Relaxed structures: Fe3Si

Films of Fe3Si with (111) faces were cut to different thicknesses. Each has the bulk's composition, and bare surfaces. The in-plane lattice was held at the bulk's, and all atoms relaxed.

The (111) surface of Fe3Si (Pm-3m), 4.1 Å film, spin-polarized, relaxed in PBE (GPAW):
8
Lattice="5.0675 0 0 -2.5337 4.3886 0 0 0 15.0688" pbc="T T F"
Si 2.534 1.463 6.386
Fe 0 1.472 6.55
Fe -1.259 3.653 6.55
Fe 1.259 3.653 6.55
Fe 1.274 0.736 8.519
Fe 3.793 0.736 8.519
Fe 2.534 2.917 8.519
Si 0 2.926 8.682

The (111) surface of Fe3Si (Pm-3m), 6.2 Å film, spin-polarized, relaxed in PBE (GPAW):
12
Lattice="5.0675 0 0 -2.5337 4.3886 0 0 0 17.1376" pbc="T T F"
Si 2.534 1.463 6.411
Fe 0 1.464 6.543
Fe -1.266 3.657 6.543
Fe 1.266 3.657 6.543
Fe 1.267 0.731 8.569
Fe 3.801 0.731 8.569
Si 0 2.926 8.569
Fe 2.534 2.926 8.569
Fe -1.266 2.195 10.594
Fe 1.266 2.195 10.594
Fe 0 4.388 10.594
Si 0 0 10.726

The (111) surface of Fe3Si (Pm-3m), 8.3 Å film, spin-polarized, relaxed in PBE (GPAW):
16
Lattice="5.0675 0 0 -2.5337 4.3886 0 0 0 19.2064" pbc="T T F"
Si 2.534 1.463 6.394
Fe 0 1.465 6.531
Fe -1.265 3.656 6.531
Fe 1.265 3.656 6.531
Fe 1.27 0.733 8.56
Fe 3.797 0.733 8.56
Si 0 2.926 8.573
Fe 2.534 2.922 8.56
Si 0 0 10.633
Fe 2.534 0.004 10.646
Fe 1.27 2.192 10.646
Fe 3.797 2.192 10.646
Fe 0 1.46 12.675
Fe -1.269 3.658 12.675
Fe 1.269 3.658 12.675
Si 2.534 1.463 12.813
